Relaxed structures: NiMn

In NiMn, every Ni atom was replaced by Pd or Pt. Each began in the structure of NiMn, and the atoms and the lattice relaxed within its symmetry.

PtMn (Pm-3m), spin-polarized, not the ground state, unstable to distortion according to a learned potential, relaxed in PBEsol (VASP):
{"group": "Pm-3m", "cell": {"a": 3.077}, "sites": [["Mn", "1a", 0, 0, 0], ["Pt", "1b", 0.5, 0.5, 0.5]]}

PdMn (Pm-3m), held on the lattice of NiMn, spin-polarized, relaxed in PBEsol (VASP):
{"group": "Pm-3m", "cell": {"a": 2.87}, "sites": [["Mn", "1a", 0, 0, 0], ["Pd", "1b", 0.5, 0.5, 0.5]]}

PdMn (Pm-3m), held on the lattice of NiMn, spin-polarized, relaxed in PBE (Quantum ESPRESSO):
{"group": "Pm-3m", "cell": {"a": 2.918}, "sites": [["Mn", "1a", 0, 0, 0], ["Pd", "1b", 0.5, 0.5, 0.5]]}
